Relaxed structures: Co4Pd3

The outermost plane of Pd on both faces of a (100) film of Co4Pd3 was replaced by Ni, Ir or Pt. The film has 14 atoms in its cell. They relaxed, at the in-plane lattice that an earlier step gave it.

A (100) film of Co4Pd3, about 10 Å thick ({211} on the underlying cubic axes), spin-polarized, relaxed in PBEsol:
14
Lattice="2.6272 0 0 0 6.3662 0 0 0 22.869" pbc="T T F"
Pd 0 1.053 6.482
Co 1.314 5.52 7.563
Co 0 3.607 8.215
Pd 1.314 1.451 8.76
Co 0 5.595 9.537
Co 1.314 3.676 10.262
Pd 0 1.599 11.102
Pd 1.314 5.703 11.767
Co 0 3.625 12.607
Co 1.314 1.707 13.332
Pd 0 5.85 14.109
Co 1.314 3.695 14.654
Co 0 1.782 15.306
Pd 1.314 6.248 16.387

A (100) film of Co4Pd3, about 10 Å thick ({211} on the underlying cubic axes), with Ni for the outermost Pd, spin-polarized, relaxed in PBEsol:
14
Lattice="2.6272 0 0 0 6.3662 0 0 0 22.9053" pbc="T T F"
Ni 0 0.881 6.675
Co 1.314 5.516 7.614
Co 0 3.627 8.273
Pd 1.314 1.476 8.706
Co 0 5.617 9.594
Co 1.314 3.687 10.307
Pd 0 1.588 11.076
Pd 1.314 5.714 11.829
Co 0 3.614 12.598
Co 1.314 1.685 13.311
Pd 0 5.825 14.199
Co 1.314 3.675 14.633
Co 0 1.785 15.291
Ni 1.314 0.054 16.23

A (100) film of Co4Pd3, about 10 Å thick ({211} on the underlying cubic axes), with Ir for the outermost Pd, spin-polarized, relaxed in PBEsol:
14
Lattice="2.6272 0 0 0 6.3662 0 0 0 22.9053" pbc="T T F"
Ir 0 0.373 7.106
Co 1.314 4.642 7.1
Co 0 2.879 8.108
Co 0 5.094 9.058
Pd 1.314 1.005 9.308
Co 1.314 3.389 10.114
Pd 1.314 5.585 11.31
Pd 0 1.717 11.596
Co 0 3.912 12.792
Pd 0 6.297 13.598
Co 1.314 2.207 13.847
Co 1.314 4.423 14.797
Ir 1.314 0.563 15.799
Co 0 2.659 15.805

A (100) film of Co4Pd3, about 10 Å thick ({211} on the underlying cubic axes), with Pt for the outermost Pd, spin-polarized, relaxed in PBEsol:
14
Lattice="2.6272 0 0 0 6.3662 0 0 0 22.9053" pbc="T T F"
Pt 0 1.148 6.594
Co 1.314 5.512 7.498
Co 0 3.526 8.144
Pd 1.314 1.378 8.89
Co 0 5.504 9.475
Co 1.314 3.622 10.215
Pd 0 1.623 11.219
Pd 1.314 5.679 11.686
Co 0 3.68 12.691
Co 1.314 1.798 13.43
Pd 0 5.923 14.016
Co 1.314 3.776 14.761
Co 0 1.789 15.408
Pt 1.314 6.154 16.311
